Relaxed structures: Ca2NH

In Ca2NH, every Ca atom was replaced by Mg, Zn or Cd. Each began in the structure of Ca2NH, and the atoms and the lattice relaxed within its symmetry.

Ca2NH (R-3m), relaxed in LDA (VASP):
{"group": "R-3m", "cell": {"a": 3.482, "c": 17.063}, "sites": [["Ca", "6c", 0, 0, 0.2612], ["H", "3b", 0, 0, 0.5], ["N", "3a", 0, 0, 0]]}

Ca2NH (R-3m), relaxed in vdW-DF3-opt1 (Quantum ESPRESSO):
{"group": "R-3m", "cell": {"a": 3.527, "c": 17.263}, "sites": [["Ca", "6c", 0, 0, 0.2615], ["H", "3b", 0, 0, 0.5], ["N", "3a", 0, 0, 0]]}

Mg2NH (R-3m), relaxed in r2SCAN (our DFT code):
{"group": "R-3m", "cell": {"a": 3.168, "c": 15.24}, "sites": [["H", "3b", 0, 0, 0.5], ["Mg", "6c", 0, 0, 0.2663], ["N", "3a", 0, 0, 0]]}

Mg2NH (R-3m), relaxed in PBEsol (ABINIT):
{"group": "R-3m", "cell": {"a": 3.172, "c": 15.18}, "sites": [["H", "3b", 0, 0, 0.5], ["Mg", "6c", 0, 0, 0.2656], ["N", "3a", 0, 0, 0]]}

Mg2NH (R-3m), relaxed in LDA (VASP):
{"group": "R-3m", "cell": {"a": 3.141, "c": 14.96}, "sites": [["H", "3b", 0, 0, 0.5], ["Mg", "6c", 0, 0, 0.2656], ["N", "3a", 0, 0, 0]]}

Mg2NH (R-3m), relaxed in vdW-DF3-opt1 (Quantum ESPRESSO):
{"group": "R-3m", "cell": {"a": 3.168, "c": 15.156}, "sites": [["H", "3b", 0, 0, 0.5], ["Mg", "6c", 0, 0, 0.2656], ["N", "3a", 0, 0, 0]]}

Zn2NH (R-3m), unstable to distortion according to a learned potential, relaxed in PBEsol (ABINIT):
{"group": "R-3m", "cell": {"a": 3.09, "c": 14.256}, "sites": [["H", "3b", 0, 0, 0.5], ["N", "3a", 0, 0, 0], ["Zn", "6c", 0, 0, 0.2589]]}

Zn2NH (R-3m), unstable to distortion according to a learned potential, relaxed in LDA (VASP):
{"group": "R-3m", "cell": {"a": 3.066, "c": 14.035}, "sites": [["H", "3b", 0, 0, 0.5], ["N", "3a", 0, 0, 0], ["Zn", "6c", 0, 0, 0.2582]]}

Zn2NH (R-3m), unstable to distortion according to a learned potential, relaxed in vdW-DF3-opt1 (Quantum ESPRESSO):
{"group": "R-3m", "cell": {"a": 3.1, "c": 14.284}, "sites": [["H", "3b", 0, 0, 0.5], ["N", "3a", 0, 0, 0], ["Zn", "6c", 0, 0, 0.2585]]}

Cd2NH (R-3m), unstable to distortion according to a learned potential, relaxed in PBEsol (ABINIT):
{"group": "R-3m", "cell": {"a": 3.401, "c": 15.678}, "sites": [["Cd", "6c", 0, 0, 0.2547], ["H", "3b", 0, 0, 0.5], ["N", "3a", 0, 0, 0]]}

Cd2NH (R-3m), unstable to distortion according to a learned potential, relaxed in LDA (VASP):
{"group": "R-3m", "cell": {"a": 3.379, "c": 15.358}, "sites": [["Cd", "6c", 0, 0, 0.2533], ["H", "3b", 0, 0, 0.5], ["N", "3a", 0, 0, 0]]}

Cd2NH (R-3m), unstable to distortion according to a learned potential, relaxed in vdW-DF3-opt1 (Quantum ESPRESSO):
{"group": "R-3m", "cell": {"a": 3.422, "c": 15.813}, "sites": [["Cd", "6c", 0, 0, 0.2547], ["H", "3b", 0, 0, 0.5], ["N", "3a", 0, 0, 0]]}

Cd2NH (R-3m), held on the lattice of Ca2NH, relaxed in r2SCAN (our DFT code):
{"group": "R-3m", "cell": {"a": 3.557, "c": 17.478}, "sites": [["Cd", "6c", 0, 0, 0.2651], ["H", "3b", 0, 0, 0.5], ["N", "3a", 0, 0, 0]]}

Cd2NH (R-3m), held on the lattice of Ca2NH, relaxed in PBEsol (ABINIT):
{"group": "R-3m", "cell": {"a": 3.526, "c": 17.317}, "sites": [["Cd", "6c", 0, 0, 0.2639], ["H", "3b", 0, 0, 0.5], ["N", "3a", 0, 0, 0]]}

Cd2NH (R-3m), held on the lattice of Ca2NH, relaxed in LDA (VASP):
{"group": "R-3m", "cell": {"a": 3.482, "c": 17.075}, "sites": [["Cd", "6c", 0, 0, 0.2627], ["H", "3b", 0, 0, 0.5], ["N", "3a", 0, 0, 0]]}

Cd2NH (R-3m), held on the lattice of Ca2NH, relaxed in vdW-DF3-opt1 (Quantum ESPRESSO):
{"group": "R-3m", "cell": {"a": 3.526, "c": 17.275}, "sites": [["Cd", "6c", 0, 0, 0.2626], ["H", "3b", 0, 0, 0.5], ["N", "3a", 0, 0, 0]]}
